Relaxed structures: ScTaO4

In ScTaO4, every Sc atom was replaced by Al, Y or Lu. Each began in the structure of ScTaO4, and the atoms and the lattice relaxed within its symmetry.

AlTaO4 (Pc), relaxed in LDA:
{"group": "Pc", "cell": {"a": 4.718, "b": 4.731, "c": 5.122, "beta": 96.37}, "sites": [["Al", "2a", 0.2416, 0.2192, 0.682], ["O", "2a", 0.0756, 0.058, 0.3659], ["O", "2a", 0.4501, 0.4482, 0.948], ["O", "2a", 0.5737, 0.0551, 0.6005], ["O", "2a", 0.9436, 0.4574, 0.6189], ["Ta", "2a", 0.7155, 0.279, 0.2847]]}

AlTaO4 (Pc), held on the lattice of ScTaO4, relaxed in LDA:
{"group": "Pc", "cell": {"a": 4.953, "b": 5.031, "c": 5.079, "beta": 99.29}, "sites": [["Al", "2a", 0.2408, 0.2004, 0.6934], ["O", "2a", 0.0691, 0.0755, 0.3586], ["O", "2a", 0.4721, 0.4372, 0.9357], ["O", "2a", 0.5632, 0.0457, 0.5915], ["O", "2a", 0.9376, 0.4368, 0.6367], ["Ta", "2a", 0.7172, 0.2837, 0.2841]]}
